Relaxed structures: CeOS

Sheets with different numbers of (0001) layers were taken from layered CeOS, stacked as in the bulk. Indices refer to the conventional cell of the ordered crystal (P3m1). Each sheet stands free in vacuum, and its atoms and in-plane lattice relaxed.

A sheet of CeOS (P3m1), 1 layer, relaxed in PBE+D3(BJ):
9
Lattice="3.864 0 0 -1.932 3.3464 0 0 0 23.8449" pbc="T T F"
S 1.932 1.115 6.447
Ce 0 0 8.044
O 0 2.231 8.651
S 0 0 11.195
Ce 0 2.231 12.759
O 1.932 1.115 13.482
O 0 2.231 15.121
Ce 1.932 1.115 15.873
S 0 0 17.416

A sheet of CeOS (P3m1), 2 layers, relaxed in PBE+D3(BJ):
18
Lattice="3.8667 0 0 -1.9334 3.3487 0 0 0 37.3473" pbc="T T F"
S 1.933 1.116 6.434
Ce 0 0 8.045
O 0 2.232 8.63
S 0 0 11.178
Ce 0 2.232 12.755
O 1.933 1.116 13.446
O 0 2.232 15.079
Ce 1.933 1.116 15.865
S 0 0 17.365
S 1.933 1.116 19.985
Ce 0 0 21.583
O 0 2.232 22.176
S 0 0 24.712
Ce 0 2.232 26.283
O 1.933 1.116 26.999
O 0 2.232 28.637
Ce 1.933 1.116 29.394
S 0 0 30.934
